Relaxed structures: WRu2Ni

In WRu2Ni, every W atom was replaced by Ti or Mo. Each began in the structure of WRu2Ni, and the atoms and the lattice relaxed within its symmetry.

WRu2Ni (P4/mmm), relaxed in r2SCAN (VASP):
{"group": "P4/mmm", "cell": {"a": 3.826, "c": 3.648}, "sites": [["Ni", "1c", 0.5, 0.5, 0], ["Ru", "2e", 0, 0.5, 0.5], ["W", "1a", 0, 0, 0]]}

WRu2Ni (P4/mmm), relaxed in PBEsol (VASP):
{"group": "P4/mmm", "cell": {"a": 3.798, "c": 3.648}, "sites": [["Ni", "1c", 0.5, 0.5, 0], ["Ru", "2e", 0, 0.5, 0.5], ["W", "1a", 0, 0, 0]]}

WRu2Ni (P4/mmm), relaxed in LDA (GPAW):
{"group": "P4/mmm", "cell": {"a": 3.764, "c": 3.626}, "sites": [["Ni", "1c", 0.5, 0.5, 0], ["Ru", "2e", 0, 0.5, 0.5], ["W", "1a", 0, 0, 0]]}

WRu2Ni (P4/mmm), relaxed in rMS-RPBEl (VASP):
{"group": "P4/mmm", "cell": {"a": 3.815, "c": 3.652}, "sites": [["Ni", "1c", 0.5, 0.5, 0], ["Ru", "2e", 0, 0.5, 0.5], ["W", "1a", 0, 0, 0]]}

WRu2Ni (P4/mmm), relaxed in LAK (VASP):
{"group": "P4/mmm", "cell": {"a": 3.884, "c": 3.674}, "sites": [["Ni", "1c", 0.5, 0.5, 0], ["Ru", "2e", 0, 0.5, 0.5], ["W", "1a", 0, 0, 0]]}

WRu2Ni (P4/mmm), relaxed in HSE06 (VASP):
{"group": "P4/mmm", "cell": {"a": 3.811, "c": 3.613}, "sites": [["Ni", "1c", 0.5, 0.5, 0], ["Ru", "2e", 0, 0.5, 0.5], ["W", "1a", 0, 0, 0]]}

WRu2Ni (P4/mmm), relaxed in HSE12 (VASP):
{"group": "P4/mmm", "cell": {"a": 3.803, "c": 3.599}, "sites": [["Ni", "1c", 0.5, 0.5, 0], ["Ru", "2e", 0, 0.5, 0.5], ["W", "1a", 0, 0, 0]]}

TiRu2Ni (P4/mmm), relaxed in r2SCAN (VASP):
{"group": "P4/mmm", "cell": {"a": 3.784, "c": 3.677}, "sites": [["Ni", "1c", 0.5, 0.5, 0], ["Ru", "2e", 0, 0.5, 0.5], ["Ti", "1a", 0, 0, 0]]}

TiRu2Ni (P4/mmm), relaxed in PBEsol (VASP):
{"group": "P4/mmm", "cell": {"a": 3.752, "c": 3.67}, "sites": [["Ni", "1c", 0.5, 0.5, 0], ["Ru", "2e", 0, 0.5, 0.5], ["Ti", "1a", 0, 0, 0]]}

TiRu2Ni (P4/mmm), relaxed in LDA (GPAW):
{"group": "P4/mmm", "cell": {"a": 3.72, "c": 3.642}, "sites": [["Ni", "1c", 0.5, 0.5, 0], ["Ru", "2e", 0, 0.5, 0.5], ["Ti", "1a", 0, 0, 0]]}

TiRu2Ni (P4/mmm), relaxed in rMS-RPBEl (VASP):
{"group": "P4/mmm", "cell": {"a": 3.779, "c": 3.69}, "sites": [["Ni", "1c", 0.5, 0.5, 0], ["Ru", "2e", 0, 0.5, 0.5], ["Ti", "1a", 0, 0, 0]]}

TiRu2Ni (P4/mmm), relaxed in LAK (VASP):
{"group": "P4/mmm", "cell": {"a": 3.841, "c": 3.717}, "sites": [["Ni", "1c", 0.5, 0.5, 0], ["Ru", "2e", 0, 0.5, 0.5], ["Ti", "1a", 0, 0, 0]]}

MoRu2Ni (P4/mmm), relaxed in r2SCAN (VASP):
{"group": "P4/mmm", "cell": {"a": 3.811, "c": 3.654}, "sites": [["Mo", "1a", 0, 0, 0], ["Ni", "1c", 0.5, 0.5, 0], ["Ru", "2e", 0, 0.5, 0.5]]}

MoRu2Ni (P4/mmm), relaxed in PBEsol (VASP):
{"group": "P4/mmm", "cell": {"a": 3.783, "c": 3.647}, "sites": [["Mo", "1a", 0, 0, 0], ["Ni", "1c", 0.5, 0.5, 0], ["Ru", "2e", 0, 0.5, 0.5]]}

MoRu2Ni (P4/mmm), relaxed in LDA (GPAW):
{"group": "P4/mmm", "cell": {"a": 3.749, "c": 3.627}, "sites": [["Mo", "1a", 0, 0, 0], ["Ni", "1c", 0.5, 0.5, 0], ["Ru", "2e", 0, 0.5, 0.5]]}

MoRu2Ni (P4/mmm), relaxed in rMS-RPBEl (VASP):
{"group": "P4/mmm", "cell": {"a": 3.803, "c": 3.656}, "sites": [["Mo", "1a", 0, 0, 0], ["Ni", "1c", 0.5, 0.5, 0], ["Ru", "2e", 0, 0.5, 0.5]]}

MoRu2Ni (P4/mmm), relaxed in LAK (VASP):
{"group": "P4/mmm", "cell": {"a": 3.867, "c": 3.691}, "sites": [["Mo", "1a", 0, 0, 0], ["Ni", "1c", 0.5, 0.5, 0], ["Ru", "2e", 0, 0.5, 0.5]]}

MoRu2Ni (P4/mmm), relaxed in HSE06 (VASP):
{"group": "P4/mmm", "cell": {"a": 3.802, "c": 3.603}, "sites": [["Mo", "1a", 0, 0, 0], ["Ni", "1c", 0.5, 0.5, 0], ["Ru", "2e", 0, 0.5, 0.5]]}

MoRu2Ni (P4/mmm), relaxed in HSE12 (VASP):
{"group": "P4/mmm", "cell": {"a": 3.797, "c": 3.582}, "sites": [["Mo", "1a", 0, 0, 0], ["Ni", "1c", 0.5, 0.5, 0], ["Ru", "2e", 0, 0.5, 0.5]]}

TiRu2Ni (P4/mmm), held on the lattice of WRu2Ni, spin-polarized, relaxed in r2SCAN (VASP):
{"group": "P4/mmm", "cell": {"a": 3.827, "c": 3.648}, "sites": [["Ni", "1c", 0.5, 0.5, 0], ["Ru", "2e", 0, 0.5, 0.5], ["Ti", "1a", 0, 0, 0]]}

TiRu2Ni (P4/mmm), held on the lattice of WRu2Ni, spin-polarized, relaxed in PBEsol (VASP):
{"group": "P4/mmm", "cell": {"a": 3.798, "c": 3.648}, "sites": [["Ni", "1c", 0.5, 0.5, 0], ["Ru", "2e", 0, 0.5, 0.5], ["Ti", "1a", 0, 0, 0]]}

TiRu2Ni (P4/mmm), held on the lattice of WRu2Ni, spin-polarized, relaxed in LDA (GPAW):
{"group": "P4/mmm", "cell": {"a": 3.764, "c": 3.626}, "sites": [["Ni", "1c", 0.5, 0.5, 0], ["Ru", "2e", 0, 0.5, 0.5], ["Ti", "1a", 0, 0, 0]]}

TiRu2Ni (P4/mmm), held on the lattice of WRu2Ni, spin-polarized, relaxed in rMS-RPBEl (VASP):
{"group": "P4/mmm", "cell": {"a": 3.815, "c": 3.652}, "sites": [["Ni", "1c", 0.5, 0.5, 0], ["Ru", "2e", 0, 0.5, 0.5], ["Ti", "1a", 0, 0, 0]]}

TiRu2Ni (P4/mmm), held on the lattice of WRu2Ni, spin-polarized, relaxed in LAK (VASP):
{"group": "P4/mmm", "cell": {"a": 3.884, "c": 3.674}, "sites": [["Ni", "1c", 0.5, 0.5, 0], ["Ru", "2e", 0, 0.5, 0.5], ["Ti", "1a", 0, 0, 0]]}
